Cubic ReCoCuPb from first principles

This crystal was derived from MnCoCuPb (F-43m; itself made from Ni2MnIn by substitution) by replacing Mn by Re.

Structure relaxed by PBE in the program GPAW. Also run on that structure: r2SCAN (GPAW). Relaxed separately: the machine-learned potential MACE-MPA-0 and PBEsol (VASP).

Computing times, on virtual CPUs of a shared server
Method | k-points | One run
PBE (GPAW) | 10×10×10 | 1.8 min on 4 CPUs
PBEsol (VASP) | 10×10×10 | not given
r2SCAN (GPAW) | 10×10×10 | 4.7 min on 4 CPUs
MACE-MPA-0 | n/a | under 1 s on 1 CPU
One run is the wall time to compute the 4-atom cell from scratch, at fixed geometry with those k-points, plus any analysis of its bands, orbitals and charges, which differs between methods.

A machine-learned potential finds that this structure, once disturbed, distorts and gains at least 239 meV per atom. The density of states is a broadened average over interpolated bands, and can be 20% or more from the value at the Fermi level itself. The Fermi velocity is from interpolated bands, which at times puts it 10 to 20% too low. The spins were started parallel, and another order may lie lower.

The crystal is cubic, F-43m (No. 216), with a = 6.258 Å. Its sites are Re 4b (0, 0, 1/2); Co 4c (1/4, 1/4, 1/4); Cu 4d (1/4, 1/4, 3/4); Pb 4a (0, 0, 0).

At 0 K, MACE-MPA-0 finds it unstable against strain. In PBE it is unstable against its elements.

Formation energy (eV/atom): PBE gives 0.789, MACE-MPA-0 gives 0.781, PBEsol gives 0.779
Spin moment per atom (μB): PBE gives 0.72, r2SCAN gives 0.76, PBEsol gives 0.61
Volume per atom (Å³): PBE gives 15.32, MACE-MPA-0 gives 15.05, PBEsol gives 14.61
Density of states at E_F (states/eV per atom): PBE gives 0.69, r2SCAN gives 0.41, PBEsol gives 0.87
Mean Fermi velocity (10⁵ m/s): PBE gives 2.9, r2SCAN gives 4.3, PBEsol gives 2.5

It has no band gap in PBE, and the states at the Fermi level are mainly Re d and Co d. Local-orbital PBE in the program CP2K has no result, as it failed a test of convergence.